Relaxed structures from a DFT study of Y on Sc's site in Sc2O3 (Ia-3)

They can include metastable forms and reference structures, such as a clean host or a free molecule. Learned potentials proposed many of the starting structures, and made any amorphous part.

A periodic cell (O48Sc31Y, charge +1, net moment 1 μB), relaxed in HSE06:
80
Lattice="0 0 -9.8336 0 9.8336 0 9.8336 0 0" pbc="T T T"
Sc 7.386 2.122 -9.827
O 3.591 1.299 -8.957
O 6.306 3.697 -8.88
O 1.347 6.179 -8.908
O 8.429 8.549 -8.906
O 5.742 6.468 -8.602
O 4.091 8.256 -8.598
O 8.898 1.387 -8.542
O 0.934 3.52 -8.536
O 3.622 3.981 -8.458
O 8.456 5.87 -8.464
O 1.256 8.815 -8.521
O 6.212 0.965 -8.448
Sc 4.927 2.484 -7.726
Sc 9.798 7.361 -7.738
Sc 7.722 0.007 -7.376
Sc 2.101 4.919 -7.376
Y 2.787 9.824 -7.363
Sc 7.06 4.878 -7.314
Sc 9.817 2.469 -7.015
Sc 4.924 7.372 -6.892
O 1.237 0.989 -6.257
O 8.539 3.988 -6.302
O 3.623 5.84 -6.281
O 6.213 8.913 -6.282
O 3.996 1.459 -6.161
O 5.876 3.533 -6.198
O 0.933 6.314 -6.218
O 8.898 8.46 -6.214
O 8.421 1.302 -5.857
O 1.382 3.644 -5.852
O 6.319 6.202 -5.882
O 3.586 8.507 -5.778
Sc 4.938 0.029 -4.88
Sc 9.811 0.02 -4.897
Sc 2.447 2.138 -4.885
Sc 7.376 2.806 -4.896
Sc 0.005 4.924 -4.911
Sc 4.906 4.898 -4.901
Sc 2.448 7.005 -4.897
Sc 7.392 7.744 -4.913
O 6.312 1.302 -3.956
O 3.528 3.631 -3.967
O 8.439 6.213 -3.985
O 1.383 8.55 -3.997
O 0.938 1.394 -3.604
O 8.894 3.534 -3.626
O 3.979 6.294 -3.623
O 5.865 8.451 -3.626
O 3.627 0.952 -3.508
O 6.203 3.979 -3.522
O 1.286 5.856 -3.53
O 8.54 8.898 -3.529
Sc 4.918 2.461 -2.806
Sc 9.832 7.378 -2.833
Sc 2.105 0.004 -2.461
Sc 7.036 0.012 -2.466
Sc 2.794 4.907 -2.469
Sc 7.724 4.917 -2.466
Sc 9.829 2.459 -2.102
Sc 4.914 7.378 -2.119
O 8.536 0.95 -1.384
O 1.281 3.973 -1.383
O 6.204 5.864 -1.386
O 3.62 8.882 -1.382
O 5.866 1.4 -1.286
O 3.97 3.526 -1.296
O 8.898 6.306 -1.304
O 0.933 8.438 -1.324
O 3.509 6.182 -0.969
O 6.321 8.558 -0.975
O 1.381 1.283 -0.925
O 8.433 3.628 -0.944
Sc 4.879 4.889 -0.052
Sc 7.406 7.063 -0.071
Sc 2.414 7.665 -0.07
Sc 4.961 0.018 -0.049
Sc 2.446 2.81 -0.007
Sc 9.816 4.897 -0.003
Sc 9.813 9.828 -0.023

A periodic cell (O48Sc31Y, charge +2), relaxed in DD-RSH-CAM:
80
Lattice="0 0 -9.8336 0 9.8336 0 9.8336 0 0" pbc="T T T"
O 3.62 1.345 -8.983
O 6.306 3.626 -8.892
O 8.468 8.534 -8.885
O 1.367 6.36 -8.839
O 8.818 1.437 -8.587
O 0.94 3.584 -8.563
O 3.934 8.352 -8.62
O 3.621 3.998 -8.469
O 5.879 6.292 -8.535
O 6.187 0.933 -8.447
O 8.541 5.843 -8.444
O 0.934 9.349 -7.916
Sc 4.941 2.511 -7.741
Sc 9.724 7.299 -7.639
Y 3.001 0.001 -7.375
Sc 7.703 0.001 -7.376
Sc 2.114 4.916 -7.378
Sc 7.019 4.915 -7.376
Sc 9.725 2.534 -7.111
Sc 4.941 7.323 -7.012
O 0.934 0.483 -6.835
O 8.541 3.988 -6.307
O 3.622 5.833 -6.285
O 6.187 8.902 -6.306
O 5.879 3.538 -6.214
O 0.94 6.247 -6.191
O 8.817 8.399 -6.166
O 3.936 1.484 -6.129
O 8.467 1.301 -5.866
O 1.368 3.474 -5.913
O 6.303 6.206 -5.861
O 3.622 8.489 -5.767
Sc 7.385 2.805 -4.912
Sc 0.01 4.893 -4.894
Sc 4.949 4.92 -4.913
Sc 2.478 7 -4.889
Sc 7.359 7.694 -4.903
Sc 4.962 9.831 -4.85
Sc 9.739 9.762 -4.86
Sc 2.553 2.219 -4.787
O 6.333 1.295 -3.961
O 8.477 6.202 -3.964
O 1.372 8.529 -3.956
O 3.562 3.657 -3.942
O 0.971 1.361 -3.73
O 8.905 3.524 -3.628
O 4 6.292 -3.624
O 5.886 8.451 -3.616
O 3.651 0.978 -3.475
O 6.235 3.974 -3.531
O 1.314 5.847 -3.523
O 8.548 8.867 -3.503
Sc 4.968 2.472 -2.778
Sc 0.019 7.349 -2.787
Sc 7.037 -0.001 -2.461
Sc 2.832 4.918 -2.459
Sc 7.744 4.918 -2.458
Sc 2.121 9.831 -2.459
Sc 0.019 2.483 -2.132
Sc 4.967 7.36 -2.139
O 8.548 0.964 -1.417
O 1.314 3.987 -1.397
O 6.235 5.861 -1.384
O 3.651 8.853 -1.442
O 5.886 1.378 -1.304
O 3.999 3.543 -1.297
O 8.905 6.312 -1.288
O 0.97 8.468 -1.186
O 1.371 1.302 -0.964
O 8.479 3.631 -0.953
O 3.562 6.178 -0.974
O 6.333 8.538 -0.959
Sc 4.961 0.002 -0.067
Sc 9.739 0.071 -0.058
Sc 2.554 7.615 -0.128
Sc 7.358 2.138 -0.019
Sc 2.479 2.832 -0.032
Sc 0.012 4.941 -0.024
Sc 4.949 4.911 -0.005
Sc 7.384 7.029 -0.002

A periodic cell (O48Sc31Y), relaxed in DD-RSH-CAM:
80
Lattice="0 0 -9.8336 0 9.8336 0 9.8336 0 0" pbc="T T T"
O 3.596 1.334 -8.957
O 6.304 3.62 -8.895
O 1.381 6.19 -8.902
O 8.415 8.53 -8.895
O 3.996 8.381 -8.59
O 6.212 0.938 -8.455
O 8.893 1.376 -8.543
O 0.947 3.522 -8.538
O 3.626 3.983 -8.456
O 8.539 5.846 -8.459
O 5.871 6.285 -8.538
O 1.223 8.828 -8.517
Sc 4.935 2.476 -7.734
Sc 9.808 7.355 -7.737
Y 2.78 0.002 -7.376
Sc 7.723 0 -7.38
Sc 2.107 4.917 -7.378
Sc 7.026 4.915 -7.378
Sc 9.807 2.479 -7.02
Sc 4.934 7.358 -7.018
O 8.539 3.987 -6.293
O 3.625 5.848 -6.3
O 6.214 8.895 -6.304
O 1.22 1.006 -6.238
O 3.994 1.454 -6.165
O 5.87 3.549 -6.215
O 0.946 6.312 -6.216
O 8.891 8.458 -6.212
O 8.416 1.302 -5.86
O 1.379 3.646 -5.853
O 6.306 6.213 -5.862
O 3.593 8.499 -5.8
Sc 4.93 0.009 -4.901
Sc 9.804 0.018 -4.896
Sc 2.447 2.139 -4.887
Sc 7.37 2.82 -4.914
Sc 0 4.926 -4.918
Sc 4.919 4.918 -4.918
Sc 2.467 7.015 -4.907
Sc 7.374 7.728 -4.92
O 6.303 1.299 -3.965
O 3.535 3.633 -3.967
O 8.448 6.213 -3.979
O 1.377 8.548 -3.996
O 0.936 1.389 -3.597
O 8.895 3.537 -3.621
O 3.979 6.292 -3.621
O 5.865 8.457 -3.625
O 3.623 0.954 -3.523
O 6.21 3.977 -3.534
O 1.296 5.862 -3.533
O 8.531 8.893 -3.531
Sc 4.921 2.463 -2.803
Sc 9.83 7.375 -2.825
Sc 2.105 0.002 -2.463
Sc 7.021 0 -2.459
Sc 2.812 4.915 -2.461
Sc 7.728 4.918 -2.461
Sc 9.832 2.458 -2.095
Sc 4.92 7.373 -2.118
O 8.533 0.941 -1.39
O 1.295 3.973 -1.387
O 6.21 5.857 -1.387
O 3.621 8.881 -1.401
O 5.865 1.38 -1.296
O 3.98 3.542 -1.298
O 8.895 6.295 -1.3
O 0.938 8.447 -1.326
O 3.535 6.2 -0.956
O 6.305 8.532 -0.956
O 1.377 1.284 -0.924
O 8.448 3.621 -0.944
Sc 7.377 2.105 0
Sc 2.464 2.818 -0.014
Sc 0 4.908 -0.001
Sc 4.92 4.918 -0.003
Sc 7.372 7.011 -0.008
Sc 2.449 7.696 -0.037
Sc 4.931 9.823 -0.024
Sc 9.805 9.815 -0.023

A periodic cell (O48Sc31Y, charge +1, net moment 1 μB), relaxed in DD-RSH-CAM:
80
Lattice="0 0 -9.8336 0 9.8336 0 9.8336 0 0" pbc="T T T"
Sc 7.381 2.116 -9.832
O 3.594 1.326 -8.95
O 6.301 3.701 -8.867
O 1.341 6.185 -8.901
O 8.428 8.546 -8.904
O 5.747 6.489 -8.635
O 4.037 8.328 -8.578
O 6.215 0.971 -8.45
O 8.893 1.385 -8.538
O 0.937 3.525 -8.533
O 3.623 3.989 -8.467
O 8.437 5.873 -8.474
O 1.237 8.82 -8.514
Sc 4.925 2.481 -7.722
Sc 9.795 7.364 -7.736
Sc 7.721 0.015 -7.373
Sc 2.099 4.92 -7.376
Y 2.784 9.832 -7.376
Sc 7.104 4.829 -7.29
Sc 9.829 2.456 -7.013
Sc 4.892 7.411 -6.918
O 8.558 3.968 -6.282
O 3.619 5.853 -6.286
O 6.21 8.914 -6.282
O 1.234 0.994 -6.239
O 3.989 1.459 -6.16
O 5.889 3.524 -6.193
O 0.932 6.305 -6.219
O 8.886 8.464 -6.219
O 8.425 1.301 -5.855
O 1.384 3.641 -5.853
O 6.315 6.204 -5.941
O 3.583 8.514 -5.774
Sc 4.936 0.028 -4.882
Sc 9.808 0.019 -4.892
Sc 2.445 2.138 -4.879
Sc 7.38 2.793 -4.883
Sc 0.017 4.921 -4.902
Sc 4.909 4.901 -4.91
Sc 2.45 7.008 -4.9
Sc 7.385 7.737 -4.922
O 3.535 3.633 -3.965
O 8.442 6.21 -3.991
O 1.375 8.542 -3.991
O 6.307 1.3 -3.949
O 0.938 1.385 -3.592
O 8.893 3.536 -3.617
O 3.979 6.289 -3.624
O 5.866 8.45 -3.626
O 3.623 0.953 -3.512
O 6.209 3.977 -3.527
O 1.294 5.862 -3.533
O 8.53 8.888 -3.534
Sc 4.919 2.454 -2.808
Sc 0.002 7.384 -2.834
Sc 7.031 0.006 -2.46
Sc 2.797 4.914 -2.469
Sc 7.727 4.912 -2.47
Sc 2.104 9.832 -2.454
Sc 9.83 2.455 -2.098
Sc 4.916 7.374 -2.126
O 8.529 0.951 -1.38
O 1.287 3.971 -1.38
O 6.214 5.864 -1.385
O 3.622 8.872 -1.381
O 5.866 1.391 -1.288
O 3.968 3.526 -1.308
O 8.905 6.299 -1.314
O 0.936 8.443 -1.324
O 3.527 6.187 -0.961
O 6.311 8.546 -0.972
O 1.377 1.287 -0.922
O 8.438 3.625 -0.942
Sc 4.881 4.858 -0.078
Sc 7.439 7.068 -0.099
Sc 4.941 0.004 -0.027
Sc 2.447 2.812 -0.006
Sc 9.824 4.896 -0.005
Sc 2.432 7.681 -0.04
Sc 9.813 9.824 -0.022
